Magnetic moments of Sr2FeAlO5 (Ima2)

The starting structure is that of Ca2Al2O5 (Ima2), with the Al on one of its sites replaced by Fe, and Ca replaced by Sr.

Method
VASP relaxed the atoms and the lattice in PBE+U, with PBE PAW potentials (O, Al, Fe_pv, Sr_sv), a 520 eV cutoff, Gaussian smearing of 0.05 eV, U = 5.3 eV on Fe d and 4×4×4 k-points along the computed cell's own vectors. r2SCAN was run once at that geometry, with no U, from the same starting spins. The spins are collinear and spin–orbit coupling is left out, so no moment has an orbital part. An atom's moment is the part within a sphere round it, so the atoms' moments needn't add up to the cell's. In a test, such moments on V to Ni lay typically 0.2 to 0.4 μB from measured ordered moments. In a test, a search of spin orders like the one below ended with antiparallel spins for three in four known antiferromagnets, and with parallel ones for seven in eight ferromagnets.

Computing times, on virtual CPUs of a shared server
Method | k-points | Work | Runs | Total CPU time
PBE+U (VASP) | 4×4×4 | 1 cell of 18 atoms, relaxed | 5 | 49 min
r2SCAN (VASP) | 4×4×4 | 1 cell of 18 atoms, fixed geometry | 1 | 35 min
A total includes any relaxation, mostly from another method's geometry, and further runs for band edges, spin states, other properties or references, whose cells and meshes can differ.

The PBE+U formation energy is against the pure elements, each relaxed by the same method but with no U on Fe. It includes the fitted corrections of Wang et al. (2021) that the Materials Project uses: −0.687 eV for each O and −2.256 eV for each Fe. In a test on known compounds, such values lay typically 0.05 eV per atom from measured enthalpies, and over 0.18 in one case of ten. It doesn't show whether the crystal is stable against other compounds.

Structure
The crystal is orthorhombic (Ima2). Its 18-atom cell in extended XYZ format, in Å:
18
Lattice="0 0 5.5625 0 5.7929 0 -7.5429 2.8964 2.7812" pbc="T T T"
O -7.398 4.33 6.991
O -0.145 4.36 4.209
O -7.398 4.36 4.209
O -0.145 4.33 1.428
O -3.771 4.772 4.669
O -3.771 3.917 1.888
O -2.208 6.142 2.728
O -5.335 2.548 5.509
O -5.335 6.142 2.728
O -2.208 2.548 5.509
Al -3.771 5.352 2.968
Al -3.771 3.337 5.749
Fe 0 2.896 0.029
Fe 0 0 2.81
Sr -1.698 5.907 5.615
Sr -5.845 2.782 2.834
Sr -1.698 2.782 2.834
Sr -5.845 5.907 5.615

Spin moments in μB, in the same order of atoms:
PBE+U: 0.00 0.00 0.00 0.00 0.00 0.00 −0.05 −0.05 0.05 0.05 0.00 0.00 4.22 −4.22 0.00 0.00 0.00 0.00
r2SCAN: 0.00 0.00 0.00 0.00 0.00 0.00 −0.06 −0.06 0.06 0.06 0.00 0.00 4.01 −4.01 0.00 0.00 0.00 0.00

Results
Net spin moment of the 18-atom cell: PBE+U gives 0.00 μB, r2SCAN gives 0.00 μB
Formation energy: PBE+U gives −2.904 eV/atom
Volume: PBE+U gives 13.50 Å³ per atom

In PBE+U the state given has antiparallel spins that cancel, and a gap at the computed k-points. Its spins started with sizes of 5 μB on Fe. The crystal was first relaxed from a start with parallel spins, and one other pattern of signs was then tried at that geometry. That lay 165 meV per atom of Fe below the first state, so it was relaxed in its turn and is the one given. The first had parallel spins, with a net moment of 10.00 μB for this cell. An order that wasn't tried may lie lower. The relaxation kept the symmetry of the atoms and their starting spins. Any distortions of under 0.02 Å were then averaged out.